Relaxed structures: PbSiBi2

In PbSiBi2, every Bi atom was replaced by As or Sb. Each began in the structure of PbSiBi2, and the atoms and the lattice relaxed within its symmetry.

PbSiBi2 (R3m), unstable to distortion according to a learned potential, relaxed in PBEsol (VASP):
{"group": "R3m", "cell": {"a": 4.863, "c": 19.734}, "sites": [["Bi", "3a", 0, 0, 0.5149], ["Bi", "3a", 0, 0, 0.9613], ["Pb", "3a", 0, 0, 0.1181], ["Si", "3a", 0, 0, 0.6557]]}

PbSiBi2 (R3m), unstable to distortion according to a learned potential, relaxed in SCAN (VASP):
{"group": "R3m", "cell": {"a": 4.947, "c": 20.168}, "sites": [["Bi", "3a", 0, 0, 0.5101], ["Bi", "3a", 0, 0, 0.9714], ["Pb", "3a", 0, 0, 0.1226], ["Si", "3a", 0, 0, 0.6459]]}

PbSiAs2 (R3m), unstable to distortion according to a learned potential, relaxed in PBEsol (VASP):
{"group": "R3m", "cell": {"a": 4.418, "c": 18.881}, "sites": [["As", "3a", 0, 0, 0.5148], ["As", "3a", 0, 0, 0.9714], ["Pb", "3a", 0, 0, 0.1222], ["Si", "3a", 0, 0, 0.6416]]}

PbSiAs2 (R3m), unstable to distortion according to a learned potential, relaxed in SCAN (VASP):
{"group": "R3m", "cell": {"a": 4.469, "c": 18.804}, "sites": [["As", "3a", 0, 0, 0.0259], ["As", "3a", 0, 0, 0.4872], ["Pb", "3a", 0, 0, 0.8764], ["Si", "3a", 0, 0, 0.3606]]}

PbSiSb2 (R3m), unstable to distortion according to a learned potential, relaxed in PBEsol (VASP):
{"group": "R3m", "cell": {"a": 4.741, "c": 19.698}, "sites": [["Pb", "3a", 0, 0, 0.1207], ["Sb", "3a", 0, 0, 0.5144], ["Sb", "3a", 0, 0, 0.967], ["Si", "3a", 0, 0, 0.6479]]}

PbSiSb2 (R3m), unstable to distortion according to a learned potential, relaxed in SCAN (VASP):
{"group": "R3m", "cell": {"a": 4.789, "c": 19.92}, "sites": [["Pb", "3a", 0, 0, 0.8768], ["Sb", "3a", 0, 0, 0.0271], ["Sb", "3a", 0, 0, 0.4886], ["Si", "3a", 0, 0, 0.3576]]}

PbSiSb2 (R3m), held on the lattice of PbSiBi2, relaxed in PBEsol (VASP):
{"group": "R3m", "cell": {"a": 4.862, "c": 19.736}, "sites": [["Pb", "3a", 0, 0, 0.1234], ["Sb", "3a", 0, 0, 0.5111], ["Sb", "3a", 0, 0, 0.9714], ["Si", "3a", 0, 0, 0.6441]]}

PbSiSb2 (R3m), held on the lattice of PbSiBi2, relaxed in SCAN (VASP):
{"group": "R3m", "cell": {"a": 4.948, "c": 20.163}, "sites": [["Pb", "3a", 0, 0, 0.1253], ["Sb", "3a", 0, 0, 0.5093], ["Sb", "3a", 0, 0, 0.9754], ["Si", "3a", 0, 0, 0.64]]}
